Relaxed structures from a DFT study of interstitial Ru in GeO2 (P42/mnm)

They can include metastable forms and reference structures, such as a clean host or a free molecule. Learned potentials proposed many of the starting structures, and made any amorphous part.

A periodic cell (Ge78O156Ru, charge +4, atomic moments summing to 1.9 μB), relaxed in r2SCAN:
235
Lattice="0 13.235 2.8701 -13.235 0 2.8701 8.8233 4.4117 11.4803" pbc="T T T"
O -5.266 0.87 1.43
Ge -2.263 2.276 1.439
O -0.902 5.305 1.447
O -0.899 0.882 1.457
O 1.375 1.384 2.803
O -3.071 1.369 2.866
O -7.375 1.461 2.868
O -5.721 3.105 2.868
O -1.353 3.082 2.863
Ge -4.401 4.441 2.875
Ge -0.041 4.463 2.895
O -7.45 5.778 2.868
O -3.077 5.767 2.872
O 1.337 5.773 2.874
O -5.745 7.468 2.868
O -1.373 7.457 2.873
Ge -4.422 8.794 2.865
Ge -0.054 8.765 2.871
O -3.102 10.13 2.872
O -1.448 11.775 2.872
O -9.702 0.803 4.168
O 0.875 12.439 4.169
Ge -2.212 2.222 4.308
Ge 2.2 2.213 4.32
Ge -6.545 2.279 4.335
O -7.945 3.572 4.303
O -3.548 3.563 4.308
O 0.855 3.558 4.289
O -12.419 3.658 4.306
O -9.68 5.263 4.309
O -5.258 5.266 4.322
O -0.872 5.278 4.328
Ge -11.029 6.618 4.305
Ge -6.574 6.604 4.315
Ge -2.223 6.605 4.317
Ge 2.212 6.604 4.313
O -7.92 7.93 4.293
O -3.547 7.95 4.309
O 0.863 7.969 4.308
O -9.639 9.576 4.304
O -5.249 9.649 4.323
O -0.874 9.662 4.306
Ge -6.562 10.959 4.301
Ge -2.273 10.954 4.338
O -3.558 12.366 4.31
Ge -11.061 2.474 4.364
O -7.511 1.364 5.697
O -1.342 3.064 5.74
O 3.072 3.059 5.737
Ge 0.005 4.403 5.749
O -7.447 5.765 5.749
O 1.345 5.751 5.742
O -10.154 7.455 5.742
O -1.359 7.457 5.747
O 3.069 7.463 5.747
Ge -8.747 8.726 5.743
O -11.903 10.127 5.739
O -7.472 10.152 5.743
O -10.053 11.639 5.739
O -5.783 11.897 5.739
O -1.315 11.877 5.7
Ru -11.029 13.235 5.74
Ge -4.401 13.247 5.74
Ge -8.399 13.288 5.738
O -10.123 3.085 5.768
O -5.741 3.076 5.774
Ge -4.383 4.415 5.757
Ge -8.773 4.452 5.753
O -3.062 5.753 5.756
O -5.737 7.459 5.756
Ge -4.392 8.773 5.755
Ge -0.04 8.776 5.75
O -3.073 10.152 5.775
O 1.295 10.158 5.764
Ge -0.003 13.27 5.754
O 3.542 9.682 7.147
O 0.876 12.406 7.143
Ge -6.628 2.196 7.181
O -3.537 3.55 7.19
O 0.861 3.547 7.179
O -7.95 3.557 7.18
O 5.285 3.555 7.189
O -9.667 5.273 7.181
O -5.249 5.26 7.192
O -0.856 5.259 7.187
O 3.551 5.261 7.18
Ge -6.576 6.593 7.201
Ge -2.195 6.597 7.192
Ge 2.202 6.606 7.178
O -7.922 7.928 7.196
O -3.533 7.943 7.194
O 0.851 7.953 7.178
O -9.643 9.577 7.175
O -5.245 9.648 7.178
O -0.867 9.673 7.175
Ge -10.998 10.763 7.23
Ge -6.558 10.962 7.182
Ge -2.188 11.037 7.182
Ge 2.204 11.036 7.18
O -7.928 12.359 7.194
O -3.544 12.381 7.162
O -5.271 14.102 7.174
O -0.851 14.114 7.163
O -10.204 11.862 8.538
O -5.746 3.058 8.618
O -1.342 3.059 8.619
O 3.062 3.062 8.617
Ge -8.814 4.41 8.619
Ge -4.401 4.396 8.621
Ge 0.002 4.4 8.612
Ge 4.404 4.411 8.614
O -7.457 5.749 8.628
O -3.059 5.743 8.631
O 1.337 5.747 8.62
O 5.753 5.767 8.622
O -5.737 7.467 8.632
O -1.338 7.46 8.625
O 3.056 7.471 8.608
Ge -8.786 8.769 8.633
Ge -4.38 8.808 8.62
Ge 0 8.823 8.61
Ge 4.381 8.839 8.601
O -7.481 10.164 8.6
O -3.056 10.176 8.612
O 1.338 10.186 8.596
O -5.753 11.88 8.599
O -1.337 11.9 8.6
O 3.059 11.903 8.589
Ge -8.825 13.213 8.617
Ge -4.404 13.236 8.607
Ge -0.003 13.246 8.608
Ge 4.402 13.25 8.601
O -3.063 14.585 8.604
O 1.342 14.587 8.601
Ge -2.205 6.61 10.041
Ge 2.188 6.61 10.038
Ge 6.558 6.683 10.039
O 0.866 7.974 10.045
O 5.245 7.998 10.043
O -5.276 9.689 10.022
O -0.851 9.694 10.042
O 3.534 9.704 10.026
Ge -6.623 11.033 10.034
Ge -2.203 11.04 10.042
Ge 2.195 11.05 10.028
O -7.983 12.375 10.029
O -3.551 12.386 10.041
O 0.856 12.387 10.033
O 5.249 12.387 10.029
O -9.707 14.081 10.008
O -5.285 14.092 10.032
O -0.861 14.099 10.041
O 3.537 14.097 10.031
Ge -2.205 15.436 10.042
Ge 2.204 15.445 10.048
O 0.851 3.533 10.058
O -3.527 3.566 10.083
O -0.877 5.241 10.078
O -5.252 5.272 10.062
O 3.543 5.266 10.058
Ge -6.612 6.614 10.058
O -7.958 7.959 10.069
O -3.542 7.964 10.074
O 3.073 7.495 11.445
O 5.741 14.571 11.447
Ge -4.41 4.434 11.474
Ge 0.003 4.377 11.467
Ge 4.4 4.401 11.481
O 1.315 5.771 11.52
O 5.782 5.75 11.481
O -5.754 7.483 11.491
O -1.295 7.489 11.457
O 7.471 7.495 11.478
Ge -4.449 8.878 11.457
Ge 0.04 8.87 11.47
Ge 4.393 8.874 11.465
O -7.497 10.18 11.459
O -3.069 10.184 11.474
O 1.359 10.189 11.473
O 5.738 10.188 11.465
O -5.777 11.899 11.463
O -1.346 11.896 11.478
O 3.062 11.893 11.464
O 7.447 11.883 11.472
Ge -4.421 13.238 11.471
Ge -0.005 13.243 11.471
Ge 4.383 13.232 11.464
O -7.489 14.589 11.474
O -3.071 14.588 11.483
O 1.342 14.582 11.48
O -3.031 5.785 11.553
O -5.306 5.289 12.897
Ge 2.273 6.695 12.882
Ge -2.237 6.884 12.861
O 0.874 7.986 12.915
O 5.249 7.998 12.897
O -3.593 8.07 12.916
O -5.313 9.719 12.895
O -0.863 9.678 12.912
O 3.548 9.697 12.912
Ge -2.213 11.043 12.907
Ge 2.225 11.041 12.904
Ge 6.574 11.043 12.907
Ge -6.658 11.056 12.891
O -3.568 12.375 12.91
O 0.873 12.369 12.892
O 5.258 12.38 12.899
O -5.285 14.09 12.911
O -0.855 14.088 12.931
O 3.548 14.083 12.912
O 7.946 14.075 12.917
Ge -2.199 15.434 12.901
Ge 2.212 15.424 12.913
Ge 6.545 15.367 12.885
Ge -6.607 15.452 12.911
O 5.27 16.78 12.917
O -0.875 5.208 13.052
Ge -4.488 8.92 14.347
Ge 0.055 8.883 14.349
O -3.081 10.192 14.349
O -1.337 11.874 14.346
Ge -4.461 13.195 14.337
Ge 0.042 13.183 14.325
O -3.111 14.562 14.322
O -3.181 6.007 14.352
O -1.332 7.52 14.352
O 1.353 14.564 14.358
O -5.724 16.283 14.394
O -1.374 16.263 14.417
O 3.07 16.277 14.355
Ge 8.399 17.595 14.354
Ge -2.173 15.173 15.727
O -3.554 12.385 15.781
O 0.898 16.766 15.764
O -3.533 16.844 15.923

A periodic cell (Ge78O156Ru, charge +3, atomic moments summing to 1 μB), relaxed in r2SCAN:
235
Lattice="0 13.235 2.8701 -13.235 0 2.8701 8.8233 4.4117 11.4803" pbc="T T T"
O -5.272 0.865 1.432
Ge -2.248 2.263 1.439
O -0.908 5.305 1.445
O -0.882 0.868 1.454
O 1.356 1.392 2.816
O -7.419 1.433 2.868
O -3.067 1.363 2.864
O -5.734 3.088 2.868
O -1.35 3.078 2.864
Ge -4.405 4.43 2.874
Ge -0.04 4.467 2.894
O -3.083 5.767 2.873
O 1.334 5.779 2.879
O -5.741 7.468 2.867
O -1.374 7.46 2.874
Ge -0.047 8.767 2.872
O -3.09 10.148 2.873
O -1.406 11.803 2.873
O -9.743 0.844 4.213
O 0.916 12.401 4.213
Ge -2.209 2.216 4.307
Ge 2.195 2.219 4.312
Ge -6.57 2.263 4.33
Ge -11.067 2.458 4.343
O -7.945 3.575 4.306
O -3.55 3.558 4.307
O 0.85 3.564 4.294
O -12.41 3.682 4.317
O -9.674 5.277 4.312
O -5.262 5.26 4.318
O -0.878 5.278 4.328
Ge -11.03 6.618 4.305
Ge -6.575 6.604 4.313
Ge -2.227 6.609 4.317
Ge 2.209 6.606 4.316
O -7.916 7.93 4.295
O -3.547 7.961 4.308
O 0.854 7.956 4.315
O -9.649 9.553 4.293
O -5.255 9.658 4.319
O -0.878 9.66 4.31
Ge -6.577 10.973 4.302
Ge -2.252 10.972 4.333
O -3.553 12.371 4.309
O -7.515 1.364 5.705
O -1.344 3.063 5.741
O 3.069 3.062 5.738
O 1.344 5.748 5.746
O -7.446 5.761 5.749
O -10.156 7.452 5.744
O -1.361 7.46 5.749
Ge -8.757 8.73 5.742
O -11.924 10.095 5.74
O -7.48 10.155 5.742
O -10.05 11.552 5.738
O -5.784 11.895 5.739
O -1.313 11.879 5.708
Ru -11.028 13.235 5.74
Ge -4.406 13.245 5.739
Ge -8.497 13.271 5.738
O -10.141 3.095 5.764
O -5.746 3.068 5.767
Ge -8.784 4.449 5.751
Ge -4.389 4.409 5.754
Ge 0.001 4.405 5.75
O -3.069 5.756 5.755
O -5.732 7.458 5.753
O 3.071 7.452 5.754
Ge -4.396 8.787 5.752
Ge -0.033 8.783 5.75
O 1.312 10.149 5.76
O -3.073 10.163 5.768
Ge 0.01 13.265 5.754
O 0.881 12.4 7.149
Ge -6.63 2.198 7.18
O -3.539 3.548 7.187
O 0.858 3.549 7.181
O -7.954 3.557 7.181
O 5.285 3.555 7.188
O -9.668 5.274 7.184
O -5.253 5.256 7.19
O -0.862 5.26 7.187
O 3.553 5.26 7.184
Ge -6.579 6.593 7.197
Ge -2.2 6.602 7.192
Ge 2.201 6.604 7.181
O -7.918 7.927 7.193
O -3.536 7.953 7.19
O 0.85 7.951 7.181
O -9.653 9.552 7.187
O -5.255 9.656 7.176
O -0.866 9.675 7.176
O 3.547 9.672 7.154
Ge -10.991 10.78 7.21
Ge -6.576 10.975 7.179
Ge -2.19 11.038 7.179
Ge 2.21 11.029 7.174
O -7.946 12.372 7.192
O -3.548 12.382 7.163
O -5.278 14.099 7.171
O -0.853 14.107 7.165
O -5.746 3.057 8.617
O -1.341 3.056 8.618
O 3.064 3.063 8.617
Ge -8.815 4.411 8.62
Ge -4.401 4.396 8.619
Ge -0.003 4.402 8.613
Ge 4.409 4.41 8.616
O -7.457 5.748 8.628
O -3.065 5.75 8.629
O 1.336 5.747 8.622
O 5.761 5.762 8.623
O -5.736 7.465 8.63
O -1.342 7.464 8.624
O 3.059 7.467 8.612
Ge -8.788 8.764 8.633
Ge -4.388 8.814 8.616
Ge -0.001 8.824 8.61
Ge 4.387 8.834 8.604
O -7.487 10.167 8.6
O -3.06 10.181 8.609
O 1.341 10.183 8.596
O -10.185 11.852 8.552
O -5.762 11.884 8.597
O -1.338 11.9 8.599
O 3.063 11.897 8.591
Ge -8.838 13.218 8.619
Ge -4.41 13.237 8.605
Ge 0.001 13.245 8.607
Ge 4.4 13.251 8.603
O -3.065 14.584 8.604
O 1.341 14.591 8.602
Ge -2.212 6.617 10.047
Ge 2.189 6.61 10.042
Ge 6.574 6.671 10.042
O 0.864 7.972 10.045
O 5.253 7.991 10.045
O -5.283 9.692 10.022
O -0.852 9.696 10.039
O 3.536 9.695 10.03
Ge -6.629 11.037 10.034
Ge -2.203 11.043 10.039
Ge 2.199 11.045 10.029
O -7.981 12.382 10.032
O -3.555 12.388 10.037
O 0.861 12.388 10.033
O 5.252 12.391 10.032
O -9.711 14.086 10.016
O -5.286 14.093 10.033
O -0.86 14.098 10.039
O 3.537 14.099 10.035
Ge -2.205 15.435 10.043
Ge 2.204 15.448 10.047
O 0.852 3.541 10.055
O -3.525 3.561 10.075
O -0.882 5.247 10.072
O -5.254 5.265 10.06
O 3.546 5.265 10.058
Ge -6.606 6.61 10.058
O -7.953 7.956 10.069
O -3.548 7.975 10.066
Ge -4.397 4.43 11.473
Ge -0.01 4.382 11.466
Ge 4.404 4.403 11.482
O -3.051 5.794 11.539
O 1.311 5.769 11.513
O 5.782 5.753 11.482
O -5.749 7.481 11.491
O -1.314 7.498 11.46
O 3.072 7.485 11.453
O 7.478 7.492 11.479
Ge -4.448 8.882 11.457
Ge 0.031 8.865 11.47
Ge 4.395 8.861 11.468
O -7.5 10.182 11.462
O -3.073 10.195 11.467
O 1.36 10.187 11.471
O 5.732 10.189 11.467
O -5.779 11.9 11.464
O -1.346 11.899 11.474
O 3.068 11.892 11.465
O 7.446 11.887 11.472
Ge -4.421 13.237 11.471
Ge -0.002 13.242 11.47
Ge 4.388 13.239 11.468
O -7.49 14.59 11.476
O -3.07 14.585 11.483
O 1.343 14.584 11.48
O 5.744 14.579 11.455
O -5.29 5.276 12.9
Ge 2.251 6.677 12.889
Ge -2.244 6.866 12.881
O 0.876 7.988 12.911
O 5.254 7.989 12.901
O -3.583 8.094 12.903
O -5.319 9.72 12.897
O -0.856 9.691 12.905
O 3.547 9.687 12.913
Ge -2.211 11.041 12.905
Ge 2.227 11.038 12.904
Ge 6.575 11.043 12.908
Ge -6.657 11.055 12.895
O -3.568 12.374 12.907
O 0.877 12.368 12.892
O 5.261 12.387 12.903
O -5.282 14.091 12.911
O -0.851 14.082 12.926
O 3.548 14.089 12.914
O 7.944 14.072 12.915
Ge -6.606 15.45 12.913
Ge -2.194 15.428 12.908
Ge 2.208 15.431 12.914
Ge 6.569 15.384 12.891
O 5.276 16.783 12.92
O -0.916 5.247 13.007
Ge -4.479 8.916 14.347
Ge 0.047 8.88 14.348
O -3.081 10.195 14.346
O 1.374 10.188 14.346
O -1.336 11.868 14.341
Ge -4.452 13.199 14.339
Ge 0.039 13.179 14.325
Ge 4.404 13.218 14.347
O -3.095 14.553 14.327
O -3.185 6.093 14.353
O -1.313 7.553 14.351
O 1.348 14.569 14.357
O -5.721 16.284 14.387
O -1.356 16.255 14.404
O 3.066 16.284 14.357
Ge 8.497 17.612 14.353
Ge -2.168 15.189 15.748
O -3.562 12.371 15.779
O 0.881 16.779 15.766
O -3.492 16.804 15.878

A periodic cell (Ge32O64Ru, charge +2), relaxed in r2SCAN:
97
Lattice="0 8.8233 -5.7402 8.8233 0 -5.7402 -8.8233 0 -5.7402" pbc="T T T"
O 0.895 7.877 -15.77
O -1.319 7.46 -14.366
O 1.326 5.743 -14.327
Ge 0.037 8.817 -14.341
Ge 4.381 8.805 -14.35
O 0.859 3.674 -12.948
O -0.896 5.27 -12.923
Ge -2.185 6.614 -12.92
Ge 2.218 6.615 -12.916
O -3.522 7.987 -12.945
O 0.888 7.98 -12.917
O 5.28 7.973 -12.933
O 1.19 1.777 -11.489
O -1.334 3.041 -11.489
Ge -0.034 4.447 -11.488
O -3.094 5.787 -11.489
O 1.332 5.785 -11.49
O 5.746 5.78 -11.49
O -5.638 7.219 -11.489
O -1.351 7.494 -11.489
O 3.09 7.457 -11.489
Ru -6.797 8.808 -11.488
Ge 4.407 8.809 -11.49
Ge 8.515 8.822 -11.49
O -3.526 3.555 -10.054
O 5.322 3.575 -10.059
O -0.897 5.27 -10.055
Ge -2.186 6.613 -10.058
Ge 2.217 6.614 -10.064
O 0.888 7.98 -10.059
O -0.9 0.838 -10.008
Ge -2.236 2.213 -10.049
Ge 2.188 2.408 -10.035
O 0.86 3.674 -10.03
O -5.264 5.176 -10.037
O 3.557 5.26 -10.044
Ge -6.598 6.439 -10.011
Ge 6.588 6.596 -10.028
O -3.522 7.987 -10.033
O 5.279 7.973 -10.044
O 1.352 1.379 -8.664
O -3.118 1.366 -8.593
O 5.706 1.367 -8.645
O -5.704 3.043 -8.632
O -1.33 3.048 -8.639
O 3.119 3.043 -8.606
Ge -4.37 4.397 -8.602
Ge -0.037 4.431 -8.606
Ge 4.453 4.397 -8.636
Ge 8.786 4.431 -8.633
O 1.327 5.744 -8.65
O -3.08 5.773 -8.641
O 5.743 5.774 -8.597
O -5.741 7.431 -8.641
O 3.082 7.43 -8.597
O -1.319 7.461 -8.613
Ge 0.036 8.817 -8.635
Ge 4.379 8.805 -8.627
O 3.529 0.835 -7.189
O -0.856 0.85 -7.193
Ge -2.169 2.224 -7.204
Ge 2.198 2.195 -7.182
Ge 6.587 2.213 -7.188
Ge -6.636 2.408 -7.203
O -3.501 3.575 -7.177
O 0.867 3.557 -7.2
O 5.297 3.555 -7.184
O 3.559 5.176 -7.201
O -5.266 5.261 -7.194
O -0.883 5.258 -7.174
Ge 2.225 6.439 -7.225
Ge -2.235 6.596 -7.211
O 0.896 7.875 -7.208
O -5.377 0.795 -7.081
Ge -4.176 0.028 -5.748
Ge 0.01 0.005 -5.749
O 5.763 1.329 -5.748
O -3.026 1.402 -5.749
O 1.333 1.357 -5.748
O -1.317 3.045 -5.749
O 3.082 3.032 -5.749
O -5.681 3.116 -5.749
Ge -4.376 4.446 -5.749
Ge -0.005 4.378 -5.748
Ge 4.435 4.377 -5.749
O 1.335 5.699 -5.748
O -1.392 7.418 -5.749
O -5.376 0.796 -4.415
O 3.53 0.834 -4.309
O -0.855 0.85 -4.304
Ge -2.168 2.224 -4.295
Ge 2.199 2.195 -4.315
O 0.868 3.556 -4.297
O -0.884 5.259 -4.324
O -1.332 3.049 -2.858
O 1.352 1.379 -2.834
O -0.9 0.84 -1.489

A periodic cell (Ge32O64Ru, charge +4, net moment 2 μB), relaxed in HSE06:
97
Lattice="0 8.8233 -5.7402 8.8233 0 -5.7402 -8.8233 0 -5.7402" pbc="T T T"
O 0.877 8.049 -15.922
O -1.31 7.458 -14.377
O 1.296 5.772 -14.329
Ge 4.404 8.792 -14.327
O 0.827 3.651 -12.916
O -0.879 5.274 -12.916
Ge -2.156 6.604 -12.909
Ge 2.199 6.632 -12.899
O -3.499 7.975 -12.932
O 0.875 8.003 -12.93
O 5.253 7.951 -12.918
O 1.233 1.59 -11.474
O -1.355 3.046 -11.474
O 3.062 3.1 -11.474
Ge -4.358 4.364 -11.474
Ge -0.058 4.463 -11.474
Ge 4.421 4.452 -11.474
O -3.062 5.78 -11.474
O 1.321 5.797 -11.474
O 5.725 5.755 -11.474
O -5.651 7.237 -11.474
O 7.369 7.385 -11.474
O -1.347 7.501 -11.474
O 3.061 7.468 -11.474
Ge 4.393 8.807 -11.474
Ge 8.4 8.773 -11.474
O 5.286 3.569 -10.052
O -0.918 0.851 -10.016
Ge -2.26 2.222 -10.039
Ge 2.162 2.459 -9.984
O -3.537 3.553 -10.032
O 0.827 3.651 -10.032
O -5.243 5.176 -10.032
O -0.879 5.274 -10.032
O 3.538 5.258 -10.023
Ge -6.58 6.367 -9.982
Ge -2.156 6.604 -10.04
Ge 2.199 6.632 -10.049
Ge 6.562 6.566 -10.01
O -3.498 7.975 -10.016
O 0.875 8.002 -10.019
O 5.253 7.951 -10.03
O 1.369 1.387 -8.661
O -5.785 7.439 -8.661
Ge 0.004 0.034 -8.587
O -3.106 1.369 -8.571
O 5.717 1.368 -8.637
O -5.713 3.054 -8.618
O -1.345 3.059 -8.63
O 3.11 3.054 -8.591
O 7.478 3.06 -8.578
Ge -4.365 4.4 -8.582
Ge -0.051 4.426 -8.582
Ge 4.459 4.4 -8.627
Ge 8.772 4.426 -8.626
O -3.071 5.767 -8.63
O 1.296 5.772 -8.619
O 5.752 5.767 -8.578
O -1.31 7.458 -8.571
Ge 4.404 8.792 -8.621
O 3.038 7.44 -8.547
O 3.533 0.824 -7.189
O -0.845 0.876 -7.178
Ge 2.209 2.194 -7.159
Ge 6.563 2.222 -7.169
Ge -2.154 2.26 -7.198
Ge -6.661 2.458 -7.224
O -3.538 3.569 -7.156
O 0.869 3.569 -7.185
O 5.286 3.553 -7.175
O 3.581 5.176 -7.176
O -5.285 5.258 -7.185
O -0.878 5.257 -7.157
Ge 2.244 6.366 -7.226
Ge -2.262 6.566 -7.198
O -5.293 0.777 -7.027
O 0.876 8.05 -7.026
Ru -6.621 0.004 -5.734
Ge 0.014 0.019 -5.734
Ge -3.992 0.055 -5.734
O 5.754 1.326 -5.734
O -2.961 1.442 -5.734
O 1.346 1.358 -5.734
O 3.087 3.03 -5.734
O -1.318 3.071 -5.734
Ge -0.013 4.375 -5.734
O 1.346 5.727 -5.734
O -5.292 0.776 -4.442
O 3.532 0.824 -4.279
O -0.846 0.876 -4.29
Ge 2.209 2.194 -4.309
Ge -2.154 2.26 -4.269
O 0.869 3.569 -4.282
O -0.878 5.257 -4.312
Ge 0.003 0.035 -2.881
O 1.369 1.387 -2.808
O -0.918 0.851 -1.452

A periodic cell (Ge32O64Ru, charge +3, net moment 1 μB), relaxed in HSE06:
97
Lattice="0 8.8233 -5.7402 8.8233 0 -5.7402 -8.8233 0 -5.7402" pbc="T T T"
O 0.892 8.006 -15.888
O -1.313 7.459 -14.369
O 1.306 5.772 -14.333
Ge 4.39 8.806 -14.335
O 0.842 3.655 -12.922
O -0.882 5.271 -12.912
Ge -2.168 6.607 -12.909
Ge 2.204 6.628 -12.904
O -3.509 7.989 -12.926
O 0.874 7.998 -12.924
O 5.256 7.963 -12.921
O 1.205 1.643 -11.467
O -1.346 3.045 -11.474
O 3.084 3.115 -11.475
Ge -4.373 4.37 -11.475
Ge 4.424 4.449 -11.475
Ge -0.043 4.457 -11.473
O -3.07 5.782 -11.475
O 1.327 5.796 -11.475
O 5.731 5.768 -11.474
O -5.62 7.184 -11.482
O 7.391 7.403 -11.475
O -1.35 7.495 -11.474
O 3.066 7.465 -11.475
Ge 4.396 8.81 -11.475
Ge 8.474 8.774 -11.475
O -0.907 0.837 -10.022
Ge -2.248 2.22 -10.04
Ge 2.174 2.428 -10.002
O -3.535 3.555 -10.036
O 5.294 3.573 -10.047
O 0.842 3.657 -10.024
O -5.258 5.171 -10.026
O -0.883 5.271 -10.036
O 3.546 5.261 -10.026
Ge -6.589 6.399 -10.003
Ge -2.169 6.607 -10.04
Ge 2.206 6.628 -10.046
Ge 6.57 6.58 -10.012
O -3.512 7.988 -10.023
O 0.875 7.997 -10.025
O 5.257 7.963 -10.029
O -5.775 7.439 -8.653
Ge 0.015 0.025 -8.592
O -3.103 1.368 -8.579
O 1.356 1.389 -8.649
O 5.722 1.368 -8.628
O -5.722 3.054 -8.616
O -1.341 3.053 -8.629
O 3.1 3.055 -8.591
O 7.482 3.053 -8.578
Ge -4.373 4.399 -8.585
Ge -0.044 4.428 -8.585
Ge 4.451 4.399 -8.623
Ge 8.78 4.427 -8.623
O -3.075 5.773 -8.63
O 1.307 5.771 -8.617
O 5.748 5.774 -8.579
O 3.051 7.437 -8.559
O -1.315 7.459 -8.58
Ge 4.392 8.802 -8.616
O 3.533 0.83 -7.183
O -0.85 0.863 -7.179
Ge -2.163 2.246 -7.196
Ge 2.202 2.198 -7.162
Ge 6.576 2.22 -7.168
Ge -6.651 2.428 -7.205
O -3.529 3.574 -7.161
O 0.861 3.565 -7.183
O 5.29 3.555 -7.173
O 3.565 5.169 -7.184
O -5.278 5.263 -7.184
O -0.886 5.253 -7.161
Ge 2.233 6.398 -7.206
Ge -2.255 6.58 -7.197
O -5.308 0.821 -7.06
O 0.89 7.999 -7.065
Ru -6.62 0.001 -5.734
Ge 0.011 0.016 -5.733
Ge -4.067 0.053 -5.734
O 5.758 1.332 -5.734
O -2.984 1.424 -5.733
O 1.341 1.361 -5.733
O 3.08 3.031 -5.734
O -1.324 3.059 -5.734
Ge -0.017 4.378 -5.733
O 1.323 5.712 -5.733
O -5.306 0.827 -4.403
O 3.534 0.829 -4.284
O -0.849 0.863 -4.287
Ge -2.162 2.246 -4.271
Ge 2.203 2.198 -4.304
O 0.862 3.564 -4.284
O -0.887 5.253 -4.307
Ge 0.018 0.021 -2.874
O 1.359 1.388 -2.815
O -0.904 0.839 -1.445

A periodic cell (Ge32O64Ru, charge +2), relaxed in HSE06:
97
Lattice="0 8.8233 -5.7402 8.8233 0 -5.7402 -8.8233 0 -5.7402" pbc="T T T"
O 0.597 7.871 -15.794
O -1.441 7.468 -14.342
Ge -0.184 8.804 -14.319
O 0.84 3.532 -12.915
O -0.843 5.279 -12.945
Ge -2.218 6.58 -12.908
Ge 2.181 6.649 -12.916
O -3.569 7.925 -12.928
O 5.254 7.925 -12.92
O 0.807 7.951 -12.943
O -1.364 3.085 -11.483
Ge -0.025 4.441 -11.517
Ge 4.423 4.445 -11.493
O -3.041 5.715 -11.488
O 1.354 5.755 -11.496
O -1.357 7.461 -11.498
O 3.036 7.492 -11.499
O 7.382 7.468 -11.506
Ge -0.003 8.81 -11.48
Ge 8.639 8.805 -11.529
O -5.83 7.58 -11.38
Ru 2.203 0.179 -10.054
O -0.923 0.872 -10.054
Ge -2.241 2.213 -10.054
Ge 2.192 2.514 -10.054
O -3.573 3.531 -10.054
O 5.246 3.548 -10.054
O 0.805 3.597 -10.054
O -5.219 5.225 -10.054
O -0.841 5.275 -10.054
O 3.537 5.26 -10.054
Ge -6.58 6.374 -10.054
Ge -2.173 6.58 -10.054
Ge 2.191 6.625 -10.054
Ge 6.582 6.596 -10.054
O -3.49 7.895 -10.054
O 0.84 7.947 -10.053
O 5.233 7.954 -10.054
O -5.83 7.58 -8.727
O -3.061 1.349 -8.604
O 1.277 1.304 -8.6
O -5.769 3.054 -8.608
O -1.364 3.085 -8.625
O 3.036 3.095 -8.589
O 7.477 3.096 -8.619
Ge -4.393 4.375 -8.598
Ge -0.025 4.441 -8.591
Ge 4.423 4.445 -8.615
O -7.449 5.734 -8.607
O -3.041 5.715 -8.62
O 5.76 5.739 -8.62
O 1.355 5.755 -8.611
O -1.357 7.462 -8.61
O 3.037 7.492 -8.609
Ge -0.004 8.81 -8.627
O -0.873 0.87 -7.158
O 3.593 0.852 -7.225
Ge -6.623 2.165 -7.2
Ge -2.187 2.241 -7.198
Ge 2.2 2.165 -7.167
Ge 6.637 2.241 -7.17
O -3.572 3.544 -7.164
O 0.84 3.532 -7.192
O 5.251 3.544 -7.204
O -5.253 5.313 -7.208
O -0.843 5.279 -7.163
O 3.571 5.313 -7.16
Ge -2.218 6.58 -7.199
Ge 2.181 6.649 -7.191
O 0.807 7.95 -7.164
O -5.231 0.852 -7.143
Ge -4.2 0.027 -5.766
O -7.547 1.303 -5.768
O 5.762 1.348 -5.763
O -2.942 1.355 -5.772
O -5.787 3.095 -5.778
O 3.054 3.054 -5.759
Ge 4.43 4.375 -5.77
O 1.375 5.733 -5.761
Ge 4.401 0.008 -5.749
O 1.365 1.324 -5.744
O -1.347 3.096 -5.749
Ge -0.006 4.388 -5.745
O -3.064 5.739 -5.748
O -0.829 0.866 -4.314
O 3.563 0.864 -4.314
O -4.84 0.991 -4.314
Ge -2.167 2.241 -4.314
Ge 2.212 2.195 -4.313
O 0.87 3.559 -4.314
O -0.833 5.289 -4.314
Ge -4.2 0.027 -2.862
Ge 4.401 0.008 -2.879
O 1.364 1.324 -2.883
O -2.941 1.354 -2.855
Ge -0.006 4.388 -2.883
O -0.873 0.87 -1.47
